Crystal record: Cu3UO4 (I4/mmm)

This crystal was built from Li3UO4 (I4/mmm) by replacing Li by Cu.

Structure relaxed by PBEsol in our DFT code. Relaxed separately: the machine-learned potential MACE-MPA-0.

Computing times, on virtual CPUs of a shared AMD EPYC server
Method | k-points | One run
PBEsol (our DFT code) | 11×11×11 | 89 s on 2 CPUs
r2SCAN (our DFT code) | 11×11×11 | 86 s on 2 CPUs
TASK (VASP) | 11×11×11 | not given
r2SCAN+SOC (VASP) | 11×11×11 | not given
MACE-MPA-0 | n/a | under 1 s on 1 CPU
One run is the wall time to compute the 8-atom cell from scratch, at fixed geometry with those k-points, plus any analysis of its bands, orbitals and charges, which differs between methods.

A machine-learned potential finds that this structure, once disturbed, distorts and gains at least 165 meV per atom. PBEsol often misses the gap of magnetic compounds like this one. In compounds of U, Np and Pu the orbital moment opposes the spin and is usually the larger, so a spin moment doesn't compare with a measured moment. A false metallic state tends to favour parallel spins. Real UO2, for one, is an antiferromagnet, and NpO2 and PuO2 have no ordered moment. Spin-orbit coupling is strong in a 5f shell, and a method leaves it out unless its name or settings say otherwise. PBEsol: Without a Hubbard U, the 5f levels lie too near the Fermi level, and PBEsol's volumes for magnetic 5f compounds are typically 4 to 5% below the measured ones. Bulk Cu3UO4 was computed with parallel spins. At its relaxed geometry under PBEsol, the lower of two antiparallel starts ends within 15 meV per magnetic atom, so the true order is left open.

The crystal is tetragonal (I4/mmm). Its primitive cell in POSCAR format:
Cu3UO4
1.0
-2.2907 4.1617 -2.2907
2.2907 4.1617 2.2907
2.2907 -4.1617 -2.2907
Cu O U
3 4 1
Direct
0 0 0
0.75 0.25 0.5
0.25 0.75 0.5
0.5 0 0.5
0 0.5 0.5
0.2475 0.2475 0
0.7525 0.7525 0
0.5 0.5 0

Property | PBEsol | MACE-MPA-0
Formation energy (eV/atom) | −1.335 | −1.481
Spin moment per atom (μB) | 0.13 | n/a
Volume per atom (Å³) | 10.92 | 11.94
Highest phonon at Γ (cm⁻¹) | 494 | 611

The hybrid HSE06 in our DFT code has no result, as it relaxes the crystal to another structure.

At 0 K, PBEsol finds it unstable, with imaginary vibration at the zone centre (down to 80i cm⁻¹).